Relaxed structures: LaScO3

In LaScO3, every La atom was replaced by Y, In or Lu. Each began in the structure of LaScO3, and the atoms and the lattice relaxed within its symmetry.

LaScO3 (P2/m), unstable to distortion according to a learned potential, relaxed in PBE (VASP):
{"group": "P2/m", "cell": {"a": 6.043, "b": 3.761, "c": 6.335, "beta": 93.32}, "sites": [["La", "2m", 0.2211, 0, 0.3182], ["O", "1a", 0, 0, 0], ["O", "1f", 0, 0.5, 0.5], ["O", "2m", 0.3451, 0, 0.6933], ["O", "2n", 0.3615, 0.5, 0.1453], ["Sc", "2n", 0.2914, 0.5, 0.8282]]}

YScO3 (P2/m), unstable to distortion according to a learned potential, relaxed in PBE (VASP):
{"group": "P2/m", "cell": {"a": 5.802, "b": 3.587, "c": 6.067, "beta": 91.57}, "sites": [["O", "1a", 0, 0, 0], ["O", "1f", 0, 0.5, 0.5], ["O", "2m", 0.349, 0, 0.6791], ["O", "2n", 0.3575, 0.5, 0.1561], ["Sc", "2n", 0.2698, 0.5, 0.83], ["Y", "2m", 0.2342, 0, 0.3233]]}

YScO3 (P2/m), held on the lattice of LaScO3, relaxed in PBE (VASP):
{"group": "P2/m", "cell": {"a": 6.044, "b": 3.761, "c": 6.335, "beta": 93.32}, "sites": [["O", "1a", 0, 0, 0], ["O", "1f", 0, 0.5, 0.5], ["O", "2m", 0.3532, 0, 0.6766], ["O", "2n", 0.3551, 0.5, 0.1504], ["Sc", "2n", 0.2911, 0.5, 0.8185], ["Y", "2m", 0.229, 0, 0.3097]]}
